Tetragonal Ba2HfSi2O8 from first principles

This crystal was modelled from Ba2TiSi2O8 (P4bm) by replacing Ti by Hf.

How was it computed?
We optimised the atoms and lattice with plane-wave LDA in VASP, keeping the symmetry. We then ran the hybrid HSE06 (VASP) on the result. For comparison we relaxed it with the machine-learned potential MACE-MPA-0.

Computing times, on virtual CPUs of a shared server
Method | k-points | One run
LDA (VASP) | 3×3×4 | 2.6 min on 6 CPUs
HSE06 (VASP) | 2×2×2 | 10 min on 12 CPUs
MACE-MPA-0 | n/a | 1 s on 1 CPU
One run is the wall time to compute the 26-atom cell from scratch, at fixed geometry with those k-points, plus any analysis of its bands, orbitals and charges, which differs between methods.

Where are the atoms?
Tetragonal, P4bm (No. 100), with a = 8.680 Å, c = 5.038 Å
O 2a (0, 0, 0.168), 8d (0.075, 0.213, 0.649), 2b (0, 1/2, 0.637), 4c (0.123, 0.377, 0.197)
Si 4c (0.125, 0.375, 0.513)
Hf 2a (0, 0, 0.537)
Ba 4c (0.326, 0.174, 0.997)

Ba has 8 O at 2.68 to 2.96 Å; Hf has 5 O at 1.86 to 2.04 Å; Si has 4 O at 1.59 to 1.66 Å.

What does the calculation predict?
Band gap (eV): LDA gives 4.31, HSE06 gives 6.03
Formation energy (eV/atom): LDA gives −3.445, MACE-MPA-0 gives −3.253
Volume per atom (Å³): LDA gives 14.60, MACE-MPA-0 gives 15.76
Harmonic-mean electron mass (m_e): LDA gives 0.494

In LDA the gap is indirect; the valence edge is mainly O p.

What is known of its stability?
At 0 K, MACE-MPA-0 finds it unstable against strain.